Relaxed structures: Ga6AlAs6Sb

Biaxial strain was applied to Ga6AlAs6Sb in the (11-20) plane. Positive strain is tensile. Indices refer to the conventional cell of the ordered crystal (R3m). The atoms and the rest of the lattice relaxed, so that the only stress is the imposed one.

Ga6AlAs6Sb (R3m), -3% biaxial strain in the (11-20) plane, relaxed in r2SCAN (VASP):
{"group": "Cm", "cell": {"a": 6.816, "b": 4.133, "c": 22.609, "beta": 95.77}, "sites": [["Al", "2a", 0.1402, 0, 0.4278], ["As", "2a", 0.0431, 0, 0.1139], ["As", "2a", 0.1053, 0.5, 0.8158], ["As", "2a", 0.1798, 0, 0.5349], ["As", "2a", 0.2546, 0.5, 0.2542], ["As", "2a", 0.3929, 0.5, 0.6756], ["As", "2a", 0.4679, 0, 0.3951], ["Ga", "2a", 0.066, 0.5, 0.7087], ["Ga", "2a", 0.2162, 0.5, 0.1471], ["Ga", "2a", 0.2784, 0, 0.8492], ["Ga", "2a", 0.3529, 0.5, 0.5686], ["Ga", "2a", 0.4277, 0, 0.2877], ["Ga", "2a", 0.4999, 0.5, 0.0074], ["Sb", "2a", 0.3252, 0, 0.964]]}

Ga6AlAs6Sb (R3m), -3% biaxial strain in the (11-20) plane, relaxed in PBEsol (VASP):
{"group": "Cm", "cell": {"a": 6.81, "b": 4.137, "c": 22.587, "beta": 95.77}, "sites": [["Al", "2a", 0.1404, 0, 0.428], ["As", "2a", 0.0434, 0, 0.1141], ["As", "2a", 0.104, 0.5, 0.8157], ["As", "2a", 0.1812, 0, 0.5354], ["As", "2a", 0.2551, 0.5, 0.2544], ["As", "2a", 0.3934, 0.5, 0.6757], ["As", "2a", 0.4686, 0, 0.3952], ["Ga", "2a", 0.0658, 0.5, 0.7084], ["Ga", "2a", 0.2159, 0.5, 0.1473], ["Ga", "2a", 0.2764, 0, 0.8485], ["Ga", "2a", 0.3536, 0.5, 0.5685], ["Ga", "2a", 0.4278, 0, 0.2877], ["Ga", "2a", 0.499, 0.5, 0.0076], ["Sb", "2a", 0.3254, 0, 0.9635]]}

Ga6AlAs6Sb (R3m), -1.5% biaxial strain in the (11-20) plane, relaxed in r2SCAN (VASP):
{"group": "Cm", "cell": {"a": 6.922, "b": 4.092, "c": 22.958, "beta": 95.77}, "sites": [["Al", "2a", 0.1419, 0, 0.4281], ["As", "2a", 0.0402, 0, 0.1136], ["As", "2a", 0.1044, 0.5, 0.8155], ["As", "2a", 0.1799, 0, 0.5346], ["As", "2a", 0.2521, 0.5, 0.2539], ["As", "2a", 0.3923, 0.5, 0.6752], ["As", "2a", 0.4665, 0, 0.3947], ["Ga", "2a", 0.0014, 0, 0.0077], ["Ga", "2a", 0.0681, 0.5, 0.709], ["Ga", "2a", 0.2161, 0.5, 0.1474], ["Ga", "2a", 0.2802, 0, 0.8496], ["Ga", "2a", 0.3559, 0.5, 0.5688], ["Ga", "2a", 0.428, 0, 0.2879], ["Sb", "2a", 0.3231, 0, 0.9639]]}

Ga6AlAs6Sb (R3m), -1.5% biaxial strain in the (11-20) plane, relaxed in PBEsol (VASP):
{"group": "Cm", "cell": {"a": 6.915, "b": 4.093, "c": 22.936, "beta": 95.77}, "sites": [["Al", "2a", 0.1416, 0, 0.4282], ["As", "2a", 0.0403, 0, 0.1137], ["As", "2a", 0.1046, 0.5, 0.8155], ["As", "2a", 0.1795, 0, 0.535], ["As", "2a", 0.2527, 0.5, 0.2539], ["As", "2a", 0.3923, 0.5, 0.6753], ["As", "2a", 0.4664, 0, 0.3946], ["Ga", "2a", 0.0014, 0, 0.0078], ["Ga", "2a", 0.0678, 0.5, 0.7089], ["Ga", "2a", 0.2158, 0.5, 0.1475], ["Ga", "2a", 0.2801, 0, 0.8492], ["Ga", "2a", 0.3551, 0.5, 0.5688], ["Ga", "2a", 0.4284, 0, 0.2879], ["Sb", "2a", 0.3239, 0, 0.9636]]}

Ga6AlAs6Sb (R3m), +1.5% biaxial strain in the (11-20) plane, relaxed in r2SCAN (VASP):
{"group": "Cm", "cell": {"a": 7.132, "b": 4.027, "c": 23.657, "beta": 95.77}, "sites": [["Al", "2a", 0.3558, 0.5, 0.5715], ["As", "2a", 0.0358, 0.5, 0.6058], ["As", "2a", 0.1087, 0, 0.3254], ["As", "2a", 0.2496, 0, 0.7465], ["As", "2a", 0.3217, 0.5, 0.4659], ["As", "2a", 0.3959, 0, 0.185], ["As", "2a", 0.4643, 0.5, 0.8869], ["Ga", "2a", 0.0695, 0.5, 0.7116], ["Ga", "2a", 0.1417, 0, 0.4309], ["Ga", "2a", 0.2161, 0.5, 0.1501], ["Ga", "2a", 0.2844, 0, 0.852], ["Ga", "2a", 0.4289, 0, 0.2907], ["Ga", "2a", 0.4965, 0.5, 0.9917], ["Sb", "2a", 0.181, 0.5, 0.0361]]}

Ga6AlAs6Sb (R3m), +1.5% biaxial strain in the (11-20) plane, relaxed in PBEsol (VASP):
{"group": "Cm", "cell": {"a": 7.126, "b": 4.019, "c": 23.635, "beta": 95.77}, "sites": [["Al", "2a", 0.3562, 0.5, 0.5714], ["As", "2a", 0.0365, 0.5, 0.6061], ["As", "2a", 0.1092, 0, 0.3252], ["As", "2a", 0.25, 0, 0.7466], ["As", "2a", 0.3227, 0.5, 0.4656], ["As", "2a", 0.3953, 0, 0.1849], ["As", "2a", 0.464, 0.5, 0.8869], ["Ga", "2a", 0.0699, 0.5, 0.7117], ["Ga", "2a", 0.1426, 0, 0.4307], ["Ga", "2a", 0.2153, 0.5, 0.1501], ["Ga", "2a", 0.2837, 0, 0.8521], ["Ga", "2a", 0.4292, 0, 0.2905], ["Ga", "2a", 0.4951, 0.5, 0.9917], ["Sb", "2a", 0.1803, 0.5, 0.0364]]}

Ga6AlAs6Sb (R3m), +3% biaxial strain in the (11-20) plane, relaxed in r2SCAN (VASP):
{"group": "Cm", "cell": {"a": 7.238, "b": 4.001, "c": 24.007, "beta": 95.77}, "sites": [["Al", "2a", 0.3559, 0.5, 0.5714], ["As", "2a", 0.0373, 0.5, 0.6061], ["As", "2a", 0.1099, 0, 0.3257], ["As", "2a", 0.2508, 0, 0.7467], ["As", "2a", 0.3234, 0.5, 0.4662], ["As", "2a", 0.3959, 0, 0.1851], ["As", "2a", 0.4641, 0.5, 0.8869], ["Ga", "2a", 0.0697, 0.5, 0.7115], ["Ga", "2a", 0.1421, 0, 0.4308], ["Ga", "2a", 0.2147, 0.5, 0.1499], ["Ga", "2a", 0.2828, 0, 0.8518], ["Ga", "2a", 0.4288, 0, 0.2906], ["Ga", "2a", 0.4938, 0.5, 0.9913], ["Sb", "2a", 0.1809, 0.5, 0.036]]}

Ga6AlAs6Sb (R3m), +3% biaxial strain in the (11-20) plane, relaxed in PBEsol (VASP):
{"group": "Cm", "cell": {"a": 7.231, "b": 3.99, "c": 23.984, "beta": 95.77}, "sites": [["Al", "2a", 0.3554, 0.5, 0.5713], ["As", "2a", 0.0374, 0.5, 0.6063], ["As", "2a", 0.1098, 0, 0.3255], ["As", "2a", 0.251, 0, 0.7468], ["As", "2a", 0.3235, 0.5, 0.4659], ["As", "2a", 0.396, 0, 0.1851], ["As", "2a", 0.465, 0.5, 0.887], ["Ga", "2a", 0.0694, 0.5, 0.7116], ["Ga", "2a", 0.1418, 0, 0.4306], ["Ga", "2a", 0.2144, 0.5, 0.15], ["Ga", "2a", 0.2832, 0, 0.8518], ["Ga", "2a", 0.4283, 0, 0.2905], ["Ga", "2a", 0.4935, 0.5, 0.9913], ["Sb", "2a", 0.1813, 0.5, 0.0364]]}

Ga6AlAs6Sb (R3m), +3% biaxial strain in the (11-20) plane, other dimensions held, relaxed in r2SCAN (VASP):
{"group": "Cm", "cell": {"a": 7.238, "b": 4.057, "c": 24.007, "beta": 95.77}, "sites": [["Al", "2a", 0.3565, 0.5, 0.5715], ["As", "2a", 0.0367, 0.5, 0.6059], ["As", "2a", 0.1095, 0, 0.3256], ["As", "2a", 0.2502, 0, 0.7466], ["As", "2a", 0.3228, 0.5, 0.4661], ["As", "2a", 0.3956, 0, 0.185], ["As", "2a", 0.4633, 0.5, 0.8869], ["Ga", "2a", 0.0701, 0.5, 0.7116], ["Ga", "2a", 0.1425, 0, 0.4309], ["Ga", "2a", 0.2155, 0.5, 0.15], ["Ga", "2a", 0.283, 0, 0.8519], ["Ga", "2a", 0.4295, 0, 0.2907], ["Ga", "2a", 0.4947, 0.5, 0.9916], ["Sb", "2a", 0.1801, 0.5, 0.0358]]}

Ga6AlAs6Sb (R3m), +3% biaxial strain in the (11-20) plane, other dimensions held, relaxed in PBEsol (VASP):
{"group": "Cm", "cell": {"a": 7.231, "b": 4.053, "c": 23.984, "beta": 95.77}, "sites": [["Al", "2a", 0.356, 0.5, 0.5714], ["As", "2a", 0.0366, 0.5, 0.6061], ["As", "2a", 0.1095, 0, 0.3254], ["As", "2a", 0.2502, 0, 0.7467], ["As", "2a", 0.323, 0.5, 0.4658], ["As", "2a", 0.3957, 0, 0.185], ["As", "2a", 0.4639, 0.5, 0.887], ["Ga", "2a", 0.0699, 0.5, 0.7117], ["Ga", "2a", 0.1427, 0, 0.4307], ["Ga", "2a", 0.2155, 0.5, 0.1501], ["Ga", "2a", 0.2835, 0, 0.852], ["Ga", "2a", 0.4293, 0, 0.2906], ["Ga", "2a", 0.4942, 0.5, 0.9916], ["Sb", "2a", 0.1802, 0.5, 0.0361]]}
